Relaxed structures: Mg2SO

In strained Mg2SO, one S atom in 8 was replaced by N, F or Cl. All runs used one cell of 32 atoms, in which the atoms and the lattice normal to the strained plane relaxed.

Mg2SO (P4/mmm), under +0.5% of biaxial strain in the (001) plane, relaxed in PBEsol (VASP):
{"group": "P4/mmm", "cell": {"a": 3.418, "c": 4.744}, "sites": [["Mg", "1a", 0, 0, 0], ["Mg", "1d", 0.5, 0.5, 0.5], ["O", "1c", 0.5, 0.5, 0], ["S", "1b", 0, 0, 0.5]]}

N substituting for S in Mg2SO (P4/mmm), under +0.5% of biaxial strain in the (001) plane, 1 in 8, relaxed in PBEsol (VASP):
{"group": "I4/mmm", "cell": {"a": 9.668, "c": 9.321}, "sites": [["Mg", "4d", 0, 0.5, 0.25], ["Mg", "4e", 0, 0, 0.2695], ["Mg", "8f", 0.25, 0.25, 0.25], ["Mg", "8i", 0, 0.2497, 0], ["Mg", "8j", 0, 0.2248, 0.5], ["N", "2b", 0, 0, 0.5], ["O", "16n", 0, 0.2467, 0.2526], ["S", "2a", 0, 0, 0], ["S", "4c", 0, 0.5, 0], ["S", "8h", 0.2499, 0.2499, 0.5]]}

F substituting for S in Mg2SO (P4/mmm), under +0.5% of biaxial strain in the (001) plane, 1 in 8, relaxed in PBEsol (VASP):
{"group": "I4/mmm", "cell": {"a": 9.668, "c": 9.444}, "sites": [["F", "2b", 0, 0, 0.5], ["Mg", "4d", 0, 0.5, 0.25], ["Mg", "4e", 0, 0, 0.2606], ["Mg", "8f", 0.25, 0.25, 0.25], ["Mg", "8i", 0, 0.2488, 0], ["Mg", "8j", 0, 0.2433, 0.5], ["O", "16n", 0, 0.2417, 0.2628], ["S", "2a", 0, 0, 0], ["S", "4c", 0, 0.5, 0], ["S", "8h", 0.25, 0.25, 0.5]]}

Cl substituting for S in Mg2SO (P4/mmm), under +0.5% of biaxial strain in the (001) plane, 1 in 8, relaxed in PBEsol (VASP):
{"group": "I4/mmm", "cell": {"a": 9.668, "c": 9.621}, "sites": [["Cl", "2b", 0, 0, 0.5], ["Mg", "4d", 0, 0.5, 0.25], ["Mg", "4e", 0, 0, 0.2471], ["Mg", "8f", 0.25, 0.25, 0.25], ["Mg", "8i", 0, 0.2494, 0], ["Mg", "8j", 0, 0.2551, 0.5], ["O", "16n", 0, 0.2437, 0.2591], ["S", "2a", 0, 0, 0], ["S", "4c", 0, 0.5, 0], ["S", "8h", 0.2495, 0.2495, 0.5]]}
